Relaxed structures from a DFT study of interstitial Cr in ZrO2 (P21/c)

They can include metastable forms and reference structures, such as a clean host or a free molecule. Learned potentials proposed many of the starting structures, and made any amorphous part.

A periodic cell (CrO96Zr48, charge +6), relaxed in r2SCAN:
145
Lattice="-4.2916 10.4506 -5.2504 -4.2916 -10.4506 -5.2504 -6.8758 0 10.5295" pbc="T T T"
Zr -8.059 0.206 -8.825
O -8.823 -1.325 -7.738
O -6.956 0.886 -7.153
O -6.918 -4.317 -7.094
Zr -10.449 -0.204 -6.696
Zr -8.08 -2.803 -6.351
Zr -8.112 2.463 -6.335
O -6.351 -1.697 -6.178
O -6.351 3.491 -6.087
O -4.53 -3.947 -5.374
O -4.519 1.283 -5.368
O -4.495 6.532 -5.371
O -4.552 -9.129 -5.315
O -9.663 1.273 -5.323
O -9.208 -1.264 -5.177
O -7.304 1.766 -4.475
O -7.347 -3.451 -4.447
O -7.364 6.983 -4.425
Zr -5.696 -7.578 -4.16
Zr -10.726 -2.514 -4.237
Zr -5.587 -2.401 -4.177
Zr -5.574 2.864 -4.152
Zr -5.68 8.049 -4.152
Zr -8.398 0.213 -3.831
Zr -8.524 -5.021 -3.738
Zr -3.417 -4.983 -3.715
Zr -3.37 0.224 -3.724
Zr -8.528 5.43 -3.729
Zr -3.363 5.474 -3.747
O -6.707 -0.824 -3.525
O -6.787 4.357 -3.458
O -6.796 -6.059 -3.444
O -11.947 -0.964 -3.373
O -4.945 6.595 -2.751
O -5.104 -9.043 -2.664
O -10.096 -3.921 -2.738
O -4.966 -3.868 -2.74
O -9.433 -1.471 -2.651
O -10.108 1.312 -2.68
O -4.944 1.369 -2.735
O -4.471 -6.555 -2.53
O -4.445 -1.338 -2.527
O -9.627 3.863 -2.529
O -4.437 3.919 -2.533
O -7.777 -4.432 -1.799
O -2.631 -4.344 -1.818
Zr -10.828 -0.366 -1.844
O -7.801 0.823 -1.847
O -2.62 0.89 -1.806
O -7.775 6.076 -1.812
Zr -6.006 5.045 -1.567
Zr -6.03 -5.453 -1.512
Zr -6.018 -0.217 -1.533
O -13.024 0.76 -1.519
Zr -8.809 2.475 -1.168
Zr -8.851 -2.9 -1.089
Zr -3.815 -2.815 -1.115
Zr -3.837 2.407 -1.108
Zr -8.988 7.572 -1.112
O -7.166 3.455 -0.862
O -7.239 -6.998 -0.788
O -7.17 -1.779 -0.844
O -2.047 -1.753 -0.831
O -12.408 3.382 -0.757
O -2.088 3.506 -0.836
O -7.264 8.682 -0.806
O -12.429 -1.37 -0.673
O -5.373 -3.965 -0.109
O -10.541 -3.944 -0.097
O -5.43 1.268 -0.108
O -10.543 6.452 -0.085
O -5.365 6.49 -0.129
O -9.97 -1.328 0.025
O -11.015 0.925 0.044
O -10.054 -6.489 0.118
O -4.901 -6.502 0.106
O -4.878 -1.264 0.11
Cr -12.567 0.263 0.094
O -10.069 3.891 0.113
O -4.933 3.956 0.118
O -8.412 1.733 0.74
O -8.181 -3.512 0.831
O -13.318 -3.369 0.811
O -13.398 1.591 0.825
O -3.108 1.775 0.828
O -8.191 6.929 0.788
O -8.211 -8.778 0.929
Zr -6.491 -7.637 1.09
Zr -11.505 -2.527 1.108
Zr -6.424 -2.428 1.101
Zr -6.481 2.817 1.121
Zr -11.564 2.972 1.217
Zr -9.352 -5.033 1.539
Zr -4.263 0.22 1.522
Zr -9.374 5.475 1.545
O -12.787 -0.655 1.571
Zr -9.318 0.134 1.618
O -7.649 -0.907 1.825
O -2.479 -0.804 1.804
O -12.847 4.322 1.839
O -7.69 4.323 1.815
O -7.68 -6.147 1.851
O -10.931 -3.878 2.533
O -5.83 -3.922 2.527
O -5.874 1.335 2.513
O -10.975 1.404 2.538
O -10.973 6.587 2.548
O -10.525 -6.532 2.738
O -5.331 -1.372 2.738
O -10.595 -1.327 2.703
O -5.344 3.852 2.728
O -10.475 3.946 2.762
O -10.457 9.124 2.773
O -8.585 6.229 3.44
O -8.653 -4.403 3.487
O -8.651 0.833 3.463
O -3.582 0.84 3.498
Zr -6.923 -5.469 3.736
Zr -12.114 -5.399 3.739
Zr -6.879 -0.238 3.75
Zr -6.895 5.009 3.709
Zr -12.04 -0.131 3.797
Zr -12.082 5.038 3.774
Zr -9.963 -7.877 4.139
Zr -9.814 -2.832 4.181
Zr -9.806 2.419 4.172
Zr -4.701 2.406 4.172
Zr -9.892 7.624 4.153
O -8.088 -1.761 4.438
O -8.084 3.492 4.428
O -6.253 1.251 5.17
O -10.917 -6.483 5.371
O -5.763 -1.282 5.382
O -10.904 -1.246 5.358
O -10.903 3.989 5.373
O -10.9 9.244 5.403
O -9.09 -3.478 6.092
O -9.076 1.769 6.082
Zr -7.36 2.85 6.347
Zr -7.367 -2.404 6.37
Zr -5.168 0.169 6.749
O -8.504 4.419 7.037
O -8.485 -0.836 7.076
O -6.605 1.371 7.802
Zr -7.796 -0.197 9.005

A periodic cell (CrO96Zr48, charge -1, atomic moments summing to 1.1 μB), relaxed in r2SCAN:
145
Lattice="-4.2916 10.4506 -5.2504 -4.2916 -10.4506 -5.2504 -6.8758 0 10.5295" pbc="T T T"
Zr -7.822 0.186 -8.956
O -8.824 -1.369 -7.758
O -6.914 -4.353 -7.073
O -6.978 0.847 -7.025
Zr -10.363 -0.208 -6.765
Zr -8.101 -2.835 -6.374
Zr -8.111 2.405 -6.36
O -6.366 -1.758 -6.096
O -6.356 3.483 -6.091
O -4.528 -3.949 -5.376
O -9.675 1.266 -5.357
O -4.528 1.272 -5.37
O -4.531 6.486 -5.368
O -4.653 -9.144 -5.34
O -9.186 -1.262 -5.185
O -7.362 -3.47 -4.434
O -7.34 1.774 -4.434
O -7.386 6.961 -4.434
Zr -5.622 -7.613 -4.151
Zr -10.732 -2.429 -4.191
Zr -5.612 -2.4 -4.165
Zr -5.6 2.845 -4.158
Zr -5.67 8.038 -4.143
Zr -8.484 0.217 -3.78
Zr -8.53 -5.023 -3.734
Zr -3.378 -4.997 -3.736
Zr -3.38 0.219 -3.728
Zr -8.552 5.436 -3.722
Zr -3.356 5.468 -3.747
O -6.8 -6.084 -3.453
O -11.917 -0.899 -3.479
O -6.746 -0.831 -3.496
O -6.801 4.362 -3.456
O -10.118 -3.918 -2.752
O -10.037 1.361 -2.771
O -5.055 -9.056 -2.693
O -4.964 -3.878 -2.75
O -4.952 1.352 -2.746
O -4.955 6.555 -2.749
O -9.482 -1.434 -2.632
O -4.456 -6.55 -2.523
O -4.466 -1.346 -2.525
O -9.63 3.881 -2.504
O -4.471 3.884 -2.519
O -7.777 -4.402 -1.819
O -2.64 -4.356 -1.804
O -7.788 0.834 -1.805
O -12.798 0.9 -1.759
O -2.634 0.873 -1.809
O -7.784 6.091 -1.809
Zr -11.003 -0.236 -1.681
Zr -6.046 -5.45 -1.529
Zr -6.046 -0.224 -1.528
Zr -6.048 5.001 -1.541
Zr -8.949 -2.861 -1.127
Zr -3.831 -2.83 -1.11
Zr -8.957 2.388 -1.088
Zr -3.812 2.397 -1.102
Zr -8.975 7.619 -1.105
O -7.169 -1.801 -0.865
O -7.231 -6.982 -0.817
O -2.121 -1.749 -0.838
O -12.408 -1.643 -0.777
O -7.234 3.47 -0.832
O -2.094 3.504 -0.833
O -7.23 8.685 -0.842
O -10.535 -3.972 -0.108
O -5.397 -3.977 -0.114
O -10.596 1.292 -0.101
O -5.407 1.265 -0.119
O -10.549 6.511 -0.098
O -5.38 6.489 -0.134
O -9.849 -1.319 0.019
O -10.052 -6.504 0.131
O -4.906 -6.501 0.114
O -4.901 -1.265 0.118
Cr -12.606 0.168 0.145
O -10.034 3.995 0.118
O -4.925 3.956 0.11
O -8.204 -8.719 0.841
O -8.195 -3.517 0.814
O -13.354 -3.446 0.834
O -8.242 1.745 0.816
O -3.102 1.774 0.832
O -8.198 6.957 0.804
O -13.391 1.833 0.937
Zr -6.479 -7.615 1.103
Zr -6.494 -2.392 1.097
Zr -11.553 -2.341 1.061
Zr -6.503 2.823 1.104
Zr -11.599 2.888 1.131
Zr -9.397 -5.008 1.54
Zr -9.464 0.187 1.505
Zr -4.258 0.226 1.521
Zr -9.389 5.473 1.54
O -7.663 -6.104 1.825
O -12.898 -0.864 1.843
O -7.678 -0.885 1.805
O -2.522 -0.842 1.793
O -12.789 4.417 1.818
O -7.674 4.35 1.819
O -10.946 -3.87 2.534
O -5.821 -3.879 2.518
O -5.843 1.345 2.516
O -11.011 1.358 2.537
O -10.966 6.591 2.538
O -10.495 -1.325 2.743
O -5.347 -1.344 2.745
O -5.34 3.867 2.744
O -10.492 -6.589 2.757
O -10.474 3.896 2.758
O -10.457 9.121 2.764
O -8.659 0.871 3.439
O -8.637 -4.35 3.465
O -3.534 0.849 3.468
O -8.624 6.139 3.455
Zr -12.052 -5.442 3.737
Zr -6.915 -5.447 3.742
Zr -6.929 -0.214 3.72
Zr -6.912 5.005 3.737
Zr -12.096 -0.202 3.755
Zr -12.066 5.02 3.752
Zr -9.846 -8.081 4.217
Zr -9.833 -2.824 4.156
Zr -9.821 2.388 4.162
Zr -4.685 2.391 4.161
Zr -9.838 7.639 4.194
O -8.094 -1.736 4.447
O -8.088 3.479 4.449
O -8.094 -6.96 4.467
O -6.249 1.262 5.162
O -10.921 -6.477 5.379
O -10.924 -1.259 5.373
O -5.757 -1.26 5.382
O -10.906 3.963 5.384
O -11.043 9.123 5.397
O -9.088 -3.453 6.093
O -9.069 1.74 6.09
Zr -7.341 -2.381 6.372
Zr -7.328 2.821 6.379
Zr -5.085 0.202 6.799
O -8.51 -0.856 7.083
O -8.508 4.362 7.061
O -6.644 1.324 7.808
Zr -7.765 -0.219 9.02

A periodic cell (CrO96Zr48, charge +1, atomic moments summing to 2.6 μB), relaxed in r2SCAN:
145
Lattice="-4.2916 10.4506 -5.2504 -4.2916 -10.4506 -5.2504 -6.8758 0 10.5295" pbc="T T T"
Zr -7.86 0.196 -8.862
O -8.814 -1.355 -7.733
O -6.926 -4.355 -7.06
O -6.969 0.85 -7.025
Zr -10.39 -0.217 -6.732
Zr -8.108 -2.836 -6.343
Zr -8.12 2.413 -6.336
O -6.366 -1.751 -6.098
O -6.37 3.48 -6.074
O -4.526 -3.955 -5.369
O -4.533 1.266 -5.37
O -4.532 6.483 -5.36
O -4.561 -9.172 -5.341
O -9.682 1.266 -5.346
O -9.2 -1.268 -5.146
O -7.357 -3.475 -4.425
O -7.347 1.765 -4.423
O -7.375 6.962 -4.428
Zr -10.757 -2.424 -4.159
Zr -5.612 -2.4 -4.156
Zr -5.645 -7.605 -4.143
Zr -5.611 2.841 -4.145
Zr -5.661 8.041 -4.139
Zr -8.487 0.217 -3.762
Zr -8.541 -5.011 -3.718
Zr -3.383 -5.001 -3.723
Zr -3.386 0.216 -3.723
Zr -8.546 5.437 -3.713
Zr -3.384 5.445 -3.73
O -11.922 -0.87 -3.453
O -6.765 -0.85 -3.469
O -6.807 -6.084 -3.438
O -6.804 4.358 -3.44
O -10.069 1.348 -2.756
O -5.054 -9.056 -2.686
O -10.122 -3.901 -2.724
O -4.965 -3.88 -2.739
O -4.957 1.349 -2.736
O -4.96 6.568 -2.734
O -9.531 -1.406 -2.561
O -4.471 -6.556 -2.512
O -4.469 -1.348 -2.512
O -9.636 3.876 -2.499
O -4.473 3.886 -2.51
O -7.787 -4.376 -1.795
O -2.635 -4.356 -1.806
O -7.792 0.845 -1.796
O -2.635 0.873 -1.801
O -7.791 6.089 -1.795
Zr -11.013 -0.212 -1.652
O -12.909 0.864 -1.733
Zr -6.05 -5.447 -1.515
Zr -6.046 -0.22 -1.518
Zr -6.052 5.007 -1.523
Zr -8.944 -2.853 -1.093
Zr -3.828 -2.834 -1.102
Zr -8.944 2.402 -1.09
Zr -3.824 2.395 -1.095
Zr -8.981 7.609 -1.089
O -7.24 -6.977 -0.805
O -7.216 -1.76 -0.821
O -12.402 -1.699 -0.793
O -2.1 -1.748 -0.821
O -7.228 3.48 -0.808
O -2.088 3.488 -0.819
O -7.243 8.685 -0.813
O -10.547 -3.958 -0.092
O -5.4 -3.964 -0.105
O -10.533 1.283 -0.107
O -5.4 1.266 -0.105
O -10.552 6.498 -0.09
O -5.392 6.491 -0.107
O -10.066 -6.496 0.137
O -4.909 -6.496 0.12
O -10.025 -1.283 0.097
O -4.907 -1.269 0.124
Cr -12.816 0.044 0.051
O -10.055 3.971 0.127
O -4.91 3.959 0.123
O -13.358 -3.471 0.843
O -8.213 -3.491 0.834
O -8.216 1.746 0.835
O -3.085 1.755 0.834
O -8.216 6.963 0.832
O -8.223 -8.711 0.863
O -13.377 1.75 0.875
Zr -6.485 -7.618 1.105
Zr -11.584 -2.454 1.12
Zr -6.479 -2.398 1.113
Zr -6.481 2.832 1.119
Zr -11.605 2.859 1.129
Zr -9.385 -5.016 1.544
Zr -9.392 0.213 1.531
Zr -4.258 0.219 1.534
Zr -9.396 5.453 1.545
O -7.666 -6.099 1.826
O -12.837 -0.852 1.794
O -7.667 -0.874 1.817
O -2.516 -0.85 1.814
O -12.814 4.362 1.826
O -7.672 4.353 1.827
O -10.966 -3.892 2.537
O -5.829 -3.887 2.528
O -10.987 1.34 2.525
O -5.836 1.345 2.529
O -10.978 6.574 2.541
O -10.512 -1.35 2.74
O -10.5 -6.56 2.76
O -5.347 -1.35 2.755
O -10.488 3.883 2.76
O -5.34 3.875 2.755
O -10.482 9.115 2.779
O -8.651 -4.359 3.469
O -8.659 0.86 3.458
O -3.534 0.852 3.481
O -8.643 6.114 3.468
Zr -6.915 -5.445 3.748
Zr -6.916 -0.216 3.743
Zr -6.918 5.001 3.74
Zr -12.082 -5.437 3.754
Zr -12.07 -0.205 3.76
Zr -12.074 5.003 3.755
Zr -9.879 -7.995 4.176
Zr -9.825 -2.826 4.173
Zr -9.829 2.39 4.17
Zr -4.69 2.395 4.173
Zr -9.86 7.605 4.177
O -8.107 -6.974 4.457
O -8.094 -1.741 4.454
O -8.096 3.474 4.451
O -6.256 1.262 5.169
O -10.924 -6.491 5.388
O -10.921 -1.262 5.38
O -5.767 -1.265 5.393
O -10.916 3.955 5.389
O -10.977 9.154 5.411
O -9.084 -3.47 6.098
O -9.081 1.74 6.093
Zr -7.349 -2.39 6.38
Zr -7.351 2.825 6.375
Zr -5.111 0.203 6.796
O -8.518 -0.86 7.089
O -8.524 4.36 7.076
O -6.658 1.349 7.805
Zr -7.79 -0.22 9.021

A periodic cell (CrO96Zr48, charge +3, atomic moments summing to 2.7 μB), relaxed in r2SCAN:
145
Lattice="-4.2916 10.4506 -5.2504 -4.2916 -10.4506 -5.2504 -6.8758 0 10.5295" pbc="T T T"
Zr -7.954 0.254 -8.783
O -8.812 -1.332 -7.747
O -6.925 -4.342 -7.069
O -6.99 0.87 -7.022
Zr -10.432 -0.217 -6.707
Zr -8.094 -2.826 -6.341
Zr -8.128 2.456 -6.303
O -6.366 -1.739 -6.12
O -6.371 3.494 -6.065
O -4.537 -3.954 -5.364
O -4.544 1.277 -5.355
O -4.504 6.546 -5.366
O -4.597 -9.135 -5.314
O -9.685 1.267 -5.323
O -9.208 -1.267 -5.165
O -7.364 -3.464 -4.427
O -7.352 1.794 -4.404
O -7.354 7.001 -4.396
Zr -5.681 -7.586 -4.155
Zr -10.756 -2.474 -4.2
Zr -5.605 -2.405 -4.159
Zr -5.596 2.855 -4.14
Zr -5.652 8.051 -4.142
Zr -8.452 0.214 -3.787
Zr -8.548 -5.022 -3.724
Zr -3.403 -4.997 -3.717
Zr -3.389 0.22 -3.719
Zr -8.543 5.443 -3.71
Zr -3.371 5.463 -3.734
O -11.918 -0.902 -3.455
O -6.74 -0.834 -3.491
O -6.81 -6.063 -3.443
O -6.795 4.378 -3.45
O -5.088 -9.038 -2.652
O -10.121 -3.912 -2.726
O -4.962 -3.872 -2.729
O -10.084 1.33 -2.718
O -4.962 1.356 -2.724
O -4.957 6.583 -2.738
O -9.501 -1.434 -2.604
O -4.479 -6.553 -2.515
O -4.454 -1.346 -2.508
O -9.64 3.873 -2.508
O -4.468 3.898 -2.514
O -7.792 -4.407 -1.792
O -2.63 -4.341 -1.799
Zr -10.936 -0.292 -1.753
O -7.821 0.808 -1.794
O -2.636 0.877 -1.793
O -7.799 6.07 -1.789
O -12.955 0.806 -1.708
Zr -6.048 -5.441 -1.512
Zr -6.041 -0.226 -1.519
Zr -6.041 5.022 -1.541
Zr -8.914 -2.878 -1.082
Zr -3.805 -2.816 -1.097
Zr -8.904 2.432 -1.124
Zr -3.842 2.397 -1.095
Zr -9.003 7.59 -1.095
O -7.226 3.441 -0.859
O -7.24 -6.991 -0.804
O -7.189 -1.786 -0.835
O -2.005 -1.749 -0.801
O -12.359 -1.616 -0.771
O -2.114 3.506 -0.818
O -7.253 8.66 -0.83
O -10.547 -3.966 -0.088
O -5.363 -3.954 -0.103
O -5.432 1.26 -0.102
O -10.555 6.451 -0.085
O -5.384 6.485 -0.117
Cr -12.757 0.081 0.05
O -10.954 1.01 -0.002
O -10.066 -6.5 0.127
O -4.919 -6.489 0.126
O -9.979 -1.329 0.068
O -4.888 -1.265 0.121
O -10.093 3.882 0.124
O -4.958 3.947 0.122
O -8.193 -3.517 0.831
O -13.335 -3.447 0.827
O -8.37 1.745 0.785
O -3.117 1.774 0.843
O -8.221 6.941 0.82
O -8.225 -8.73 0.878
O -13.428 1.675 0.859
Zr -6.501 -7.625 1.102
Zr -11.563 -2.477 1.126
Zr -6.468 -2.405 1.112
Zr -6.511 2.806 1.117
Zr -11.641 2.866 1.167
Zr -9.386 -5.027 1.545
Zr -4.268 0.218 1.532
Zr -9.407 5.435 1.541
Zr -9.418 0.162 1.566
O -7.681 -6.121 1.838
O -7.677 -0.881 1.811
O -12.814 -0.779 1.752
O -2.488 -0.815 1.803
O -12.849 4.331 1.848
O -7.69 4.327 1.81
O -10.963 -3.892 2.541
O -5.836 -3.899 2.529
O -5.867 1.34 2.52
O -10.976 6.568 2.541
O -11 1.362 2.567
O -10.535 -1.355 2.738
O -5.351 -1.358 2.746
O -5.356 3.859 2.74
O -10.515 -6.56 2.753
O -10.498 3.896 2.759
O -10.477 9.103 2.755
O -8.622 6.141 3.446
O -8.658 -4.375 3.473
O -8.67 0.847 3.458
O -3.569 0.834 3.495
Zr -6.938 -5.468 3.747
Zr -6.92 -0.227 3.741
Zr -6.913 4.997 3.731
Zr -12.093 -5.428 3.75
Zr -12.07 -0.18 3.775
Zr -12.073 5.022 3.762
Zr -9.912 -7.971 4.164
Zr -9.825 -2.837 4.185
Zr -9.832 2.396 4.174
Zr -4.704 2.398 4.175
Zr -9.84 7.611 4.151
O -8.099 3.477 4.441
O -8.14 -6.997 4.478
O -8.097 -1.756 4.451
O -6.263 1.252 5.17
O -10.935 -6.486 5.381
O -10.921 -1.256 5.376
O -5.769 -1.282 5.385
O -10.92 3.989 5.384
O -10.737 9.321 5.375
O -9.09 -3.479 6.102
O -9.089 1.751 6.094
Zr -7.359 -2.397 6.379
Zr -7.363 2.834 6.361
Zr -5.129 0.188 6.782
O -8.513 -0.852 7.088
O -8.525 4.375 7.069
O -6.659 1.355 7.803
Zr -7.774 -0.184 9.001

A periodic cell (CrO96Zr48, charge +5, atomic moments summing to 0.9 μB), relaxed in r2SCAN:
145
Lattice="-4.2916 10.4506 -5.2504 -4.2916 -10.4506 -5.2504 -6.8758 0 10.5295" pbc="T T T"
Zr -8.05 0.239 -8.823
O -8.821 -1.322 -7.743
O -6.931 -4.329 -7.086
O -6.976 0.869 -7.118
Zr -10.449 -0.213 -6.697
Zr -8.094 -2.808 -6.349
Zr -8.12 2.458 -6.323
O -6.361 -1.713 -6.165
O -6.36 3.485 -6.086
O -4.54 -3.951 -5.373
O -4.537 1.274 -5.36
O -4.495 6.535 -5.373
O -4.577 -9.13 -5.309
O -9.676 1.265 -5.319
O -9.217 -1.27 -5.169
O -7.36 -3.457 -4.44
O -7.329 1.773 -4.448
O -7.365 6.989 -4.415
Zr -5.707 -7.576 -4.156
Zr -10.748 -2.501 -4.218
Zr -5.601 -2.406 -4.172
Zr -5.669 8.051 -4.155
Zr -5.589 2.859 -4.148
Zr -8.428 0.21 -3.812
Zr -8.54 -5.024 -3.737
Zr -3.416 -4.989 -3.712
Zr -3.381 0.218 -3.721
Zr -8.537 5.432 -3.724
Zr -3.373 5.468 -3.746
O -6.724 -0.827 -3.518
O -6.792 4.366 -3.46
O -6.806 -6.059 -3.442
O -11.93 -0.926 -3.388
O -5.114 -9.037 -2.656
O -10.108 -3.927 -2.738
O -4.971 -3.872 -2.735
O -10.117 1.307 -2.68
O -4.956 1.362 -2.73
O -4.956 6.591 -2.748
O -9.45 -1.474 -2.629
O -4.481 -6.555 -2.522
O -4.455 -1.343 -2.521
O -9.632 3.861 -2.526
O -4.453 3.909 -2.528
O -7.787 -4.437 -1.796
O -2.635 -4.347 -1.811
Zr -10.843 -0.374 -1.774
O -7.821 0.806 -1.824
O -2.63 0.882 -1.8
O -7.79 6.066 -1.801
Zr -6.022 5.036 -1.559
Zr -6.04 -5.455 -1.506
Zr -6.033 -0.224 -1.528
O -13.094 0.685 -1.52
Zr -8.848 2.459 -1.155
Zr -8.864 -2.908 -1.086
Zr -3.819 -2.819 -1.108
Zr -3.845 2.401 -1.105
Zr -8.998 7.571 -1.106
O -7.188 3.439 -0.871
O -7.243 -7.008 -0.791
O -7.171 -1.796 -0.844
O -2.046 -1.754 -0.826
O -12.421 3.384 -0.79
O -2.102 3.502 -0.832
O -7.267 8.67 -0.811
O -12.357 -1.516 -0.729
O -10.539 -3.961 -0.095
O -5.375 -3.968 -0.105
O -5.437 1.26 -0.106
O -10.554 6.446 -0.086
O -5.38 6.487 -0.125
O -9.942 -1.33 0.048
O -11.043 0.956 0.031
O -10.065 -6.5 0.123
O -4.911 -6.503 0.113
O -4.886 -1.267 0.116
Cr -12.655 0.198 0.081
O -10.087 3.882 0.109
O -4.949 3.951 0.117
O -8.187 -3.521 0.836
O -13.326 -3.401 0.822
O -8.411 1.735 0.755
O -3.122 1.776 0.836
O -8.212 6.934 0.806
O -8.233 -8.761 0.934
O -13.387 1.646 0.864
Zr -6.499 -7.646 1.101
Zr -11.519 -2.524 1.088
Zr -6.444 -2.424 1.107
Zr -6.496 2.806 1.117
Zr -11.6 2.924 1.195
Zr -9.367 -5.041 1.544
Zr -4.269 0.214 1.528
Zr -9.394 5.452 1.543
O -12.823 -0.702 1.568
Zr -9.363 0.142 1.6
O -7.678 -6.138 1.843
O -7.669 -0.902 1.821
O -2.484 -0.807 1.804
O -12.843 4.336 1.828
O -7.694 4.318 1.807
O -10.944 -3.891 2.531
O -5.837 -3.919 2.529
O -5.88 1.33 2.514
O -10.975 6.576 2.544
O -10.991 1.382 2.557
O -10.53 -6.547 2.746
O -5.344 -1.373 2.741
O -10.613 -1.34 2.704
O -5.352 3.845 2.731
O -10.487 3.921 2.759
O -10.472 9.108 2.762
O -8.605 6.181 3.444
O -8.662 -4.403 3.489
O -8.668 0.828 3.463
O -3.588 0.828 3.506
Zr -6.932 -5.474 3.737
Zr -12.116 -5.406 3.737
Zr -6.903 -0.24 3.745
Zr -6.905 4.995 3.712
Zr -12.057 -0.143 3.797
Zr -12.079 5.032 3.766
Zr -9.965 -7.899 4.165
Zr -9.829 -2.836 4.177
Zr -9.821 2.407 4.172
Zr -4.708 2.399 4.177
Zr -9.859 7.624 4.153
O -8.099 -1.768 4.439
O -8.091 3.476 4.428
O -6.263 1.242 5.171
O -10.931 -6.485 5.374
O -10.916 -1.251 5.362
O -5.772 -1.288 5.381
O -10.915 3.984 5.375
O -10.874 9.264 5.394
O -9.102 -3.475 6.095
O -9.089 1.76 6.088
Zr -7.372 -2.41 6.374
Zr -7.366 2.837 6.354
Zr -5.164 0.158 6.753
O -8.518 4.401 7.044
O -8.499 -0.843 7.078
O -6.621 1.363 7.805
Zr -7.794 -0.199 9.001

A periodic cell (CrO48Zr24, charge -1, atomic moments summing to 0.9 μB), relaxed in r2SCAN:
73
Lattice="6.0144 -5.2253 -5.2696 6.0144 5.2253 -5.2696 3.4302 0 10.5104" pbc="T T T"
O 8.639 0.937 -7.167
Zr 10.396 -0.251 -6.909
Zr 7.389 2.366 -6.41
Zr 7.404 -2.83 -6.347
O 9.002 -1.464 -5.901
O 10.892 1.254 -5.435
O 6.22 -1.321 -5.156
O 6.297 3.956 -5.218
O 8.201 -3.519 -4.525
Cr 9.39 0.206 -4.545
O 8.071 1.807 -4.404
Zr 9.995 -2.377 -4.204
Zr 12.026 0.091 -3.806
Zr 6.904 0.127 -3.718
O 8.56 -1.093 -3.317
O 10.357 1.213 -2.9
O 5.422 -3.918 -2.818
O 5.33 1.326 -2.756
O 5.938 3.828 -2.639
O 5.803 -1.401 -2.511
O 11.057 -1.409 -2.478
O 7.725 -4.378 -1.853
O 12.822 0.846 -1.896
O 2.596 0.945 -1.863
O 7.7 0.761 -1.82
Zr 9.422 -0.319 -1.508
Zr 4.292 -0.229 -1.542
Zr 6.556 2.34 -1.185
Zr 6.515 -2.889 -1.106
O 8.334 3.397 -0.901
O 8.226 -1.799 -0.781
O 3.081 -1.716 -0.821
O 10.132 1.209 -0.165
O 4.964 1.236 -0.14
O 5.655 3.825 -0.048
O 5.463 -1.268 0.078
O 10.562 -1.339 0.122
O 12.456 1.648 0.737
O 7.237 -3.553 0.78
O 7.323 1.657 0.755
Zr 9.018 2.792 1.05
Zr 8.97 -2.464 1.097
Zr 3.86 -2.343 1.063
Zr 0.988 0.219 1.462
Zr 6.116 0.199 1.495
Zr 11.249 0.165 1.501
O 12.938 -1.004 1.809
O 7.816 -0.943 1.819
O 2.71 -0.831 1.789
O 7.823 4.254 1.791
O 9.668 -3.925 2.487
O 4.572 1.285 2.522
O 9.684 1.298 2.464
O 5.013 -1.421 2.717
O 10.159 -1.371 2.74
O 10.162 3.848 2.706
O 6.891 0.858 3.4
Zr 8.581 -0.259 3.715
Zr 3.437 -0.246 3.708
Zr 8.562 4.974 3.672
Zr 5.67 -2.887 4.119
Zr 5.672 2.33 4.149
O 7.35 -1.76 4.431
O 7.381 3.478 4.432
O 9.255 -3.966 5.079
O 4.081 1.225 5.139
O 9.236 1.245 5.076
O 4.592 -1.305 5.355
O 6.455 1.656 6.018
Zr 8.119 -2.43 6.34
Zr 8.191 2.792 6.301
Zr 5.231 0.197 6.763
O 6.928 -0.929 7.069

A periodic cell (CrO48Zr24, charge -1, atomic moments summing to 0.9 μB), relaxed in r2SCAN:
73
Lattice="6.0144 -5.2253 -5.2696 6.0144 5.2253 -5.2696 3.4302 0 10.5104" pbc="T T T"
O 8.454 0.776 -7.03
Zr 10.25 -0.203 -6.771
Zr 7.323 -2.824 -6.313
Zr 7.351 2.377 -6.34
O 9.08 -1.772 -6.09
O 10.938 1.252 -5.364
O 6.231 -1.245 -5.186
O 11.446 -1.226 -5.165
O 6.197 3.946 -5.145
O 8.055 1.8 -4.43
O 7.913 -3.279 -4.242
Zr 9.821 -2.277 -4.16
Zr 6.919 0.246 -3.751
Zr 6.784 -5.017 -3.683
Zr 12.065 0.241 -3.736
O 8.694 -0.718 -3.476
O 5.232 -3.873 -2.701
O 5.334 1.33 -2.737
O 10.522 1.352 -2.734
O 5.899 -1.397 -2.6
O 10.986 -1.385 -2.496
O 5.768 3.851 -2.497
O 7.602 -4.479 -1.769
O 7.641 0.843 -1.786
O 12.833 0.871 -1.8
Zr 4.338 -0.288 -1.531
Zr 9.388 -0.201 -1.533
Zr 14.543 -0.241 -1.524
O 2.506 0.75 -1.458
Zr 6.513 -2.858 -1.141
Zr 6.462 2.374 -1.074
O 3.141 -1.923 -0.937
O 8.305 -1.823 -0.878
O 8.222 3.426 -0.818
O 4.884 1.309 -0.118
O 10.043 1.257 -0.107
O 5.643 -1.38 0.02
O 10.55 -1.272 0.132
Cr 3.291 0.482 0.679
O 7.284 -3.536 0.811
O 7.197 1.73 0.833
O 12.357 1.754 0.84
Zr 3.876 -2.309 1.01
Zr 8.969 -2.404 1.103
Zr 8.923 2.792 1.118
Zr 5.949 0.152 1.498
Zr 11.198 0.204 1.537
O 2.502 -0.924 1.8
O 7.769 -0.918 1.812
O 12.942 -0.852 1.789
O 7.782 4.334 1.836
O 4.266 1.253 2.405
O 9.678 -3.909 2.537
O 9.597 1.328 2.518
O 10.094 -1.372 2.746
O 4.93 -1.357 2.788
O 10.113 3.862 2.757
O 6.713 0.858 3.448
Zr 8.498 -0.225 3.707
Zr 3.349 -0.257 3.776
Zr 5.6 -2.85 4.168
Zr 5.608 2.387 4.19
O 7.321 -1.737 4.45
O 7.318 3.458 4.463
O 9.138 -3.955 5.144
O 4.053 1.227 5.146
O 9.144 1.263 5.139
O 4.508 -1.281 5.418
O 6.319 1.75 6.174
Zr 8.106 -2.389 6.351
Zr 8.086 2.809 6.382
Zr 5.172 0.157 6.822
O 6.923 -0.849 7.067
